Computed properties of BaSc4Ga5 (P4/mmm)

This crystal was built from CaSc4Ga5 (P4/mmm) by replacing Ca by Ba.

We optimised the atoms and lattice with plane-wave r2SCAN in VASP, keeping the symmetry. We then ran the hybrid HSE06 (VASP) and WC+SOC (GPAW) on the result. For comparison we relaxed it with PBEsol (VASP).

Computing times, on virtual CPUs of a shared Intel Xeon server
Method | k-points | One run
r2SCAN (VASP) | 9×9×2 | not given
r2SCAN (GPAW) | 9×9×2 | 5.4 min on 8 CPUs
PBEsol (VASP) | 9×9×2 | not given
WC+SOC (GPAW) | 9×9×2 | 7.5 min on 2 CPUs
MS2 (GPAW) | 9×9×2 | 6.8 min on 8 CPUs
HSE06 (VASP) | 10×10×2 | not given
One run is the wall time to compute the 10-atom cell from scratch, at fixed geometry with those k-points, plus any analysis of its bands, orbitals and charges, which differs between methods. HSE06 (VASP) takes its exact exchange from every second k-point along each axis.

HSE06 tends to make a metal's bands too wide and its moments too large, so a GGA is often nearer to measurement. The density of states is a broadened average over interpolated bands, and can be 20% or more from the value at the Fermi level itself.

The crystal is tetragonal (P4/mmm). Its primitive cell in extended XYZ format, in Å:
10
Lattice="3.4845 0 0 0 3.4845 0 0 0 17.3127" pbc="T T T"
Ba 0 0 0
Sc 0 0 3.886
Sc 0 0 13.427
Sc 0 0 7.073
Sc 0 0 10.24
Ga 1.742 1.742 8.656
Ga 1.742 1.742 2.424
Ga 1.742 1.742 14.888
Ga 1.742 1.742 5.483
Ga 1.742 1.742 11.83

At 0 K, the machine-learned potential PET-OMAD-S finds it unstable, with imaginary vibration in a supercell of 40 atoms (down to 45i cm⁻¹).

Formation energy (eV/atom): r2SCAN gives −0.570, PBEsol gives −0.557
Volume per atom (Å³): r2SCAN gives 21.02, PBEsol gives 20.27
Density of states at E_F (states/eV per atom): r2SCAN gives 0.50, HSE06 gives 0.38, PBEsol gives 0.54, WC+SOC gives 0.57

It has no band gap in r2SCAN, and the states at the Fermi level are mainly Sc d. It has none in HSE06 either. With 12×12×3 k-points in place of 9×9×2, r2SCAN gives a density of states at E_F of 0.55 states/eV per atom.